Relaxed structures: InAlS3

Sheets with different numbers of (001) layers were taken from layered InAlS3, stacked as in the bulk. Indices refer to the conventional cell of the ordered crystal (Cm). Each sheet stands free in vacuum, and its atoms and in-plane lattice relaxed.

A sheet of InAlS3 (Cm), 1 layer, relaxed in PBE+D3(BJ) (GPAW):
5
Lattice="3.6444 -0.0063 0 -1.7999 3.1689 0 0 0 18.8951" pbc="T T F"
S 0.07 2.078 6.489
Al 1.896 1.014 7.539
S 3.347 0.167 9.209
In 0.113 2.053 11.078
S 1.907 1.007 12.402

A sheet of InAlS3 (Cm), 2 layers, relaxed in PBE+D3(BJ) (GPAW):
10
Lattice="3.6446 -0.0062 0 -1.8 3.1691 0 0 0 27.8319" pbc="T T F"
S 0.053 2.089 6.483
Al 1.878 1.024 7.533
S 3.329 0.178 9.202
In 0.094 2.065 11.071
S 1.888 1.018 12.389
S -0.009 2.125 15.441
Al 1.816 1.06 16.485
S 3.27 0.212 18.151
In 0.035 2.099 20.02
S 1.829 1.053 21.343

A sheet of InAlS3 (Cm), 3 layers, relaxed in PBE+D3(BJ) (GPAW):
15
Lattice="3.645 -0.0057 0 -1.7997 3.1697 0 0 0 36.7687" pbc="T T F"
S 0.055 2.088 6.499
Al 1.881 1.023 7.548
S 3.331 0.178 9.218
In 0.093 2.066 11.085
S 1.887 1.019 12.402
S -0.025 2.134 15.437
Al 1.8 1.07 16.48
S 3.252 0.223 18.146
In 0.013 2.112 20.012
S 1.808 1.066 21.328
S -0.106 2.182 24.364
Al 1.719 1.117 25.407
S 3.172 0.27 27.073
In -0.064 2.157 28.941
S 1.73 1.111 30.263
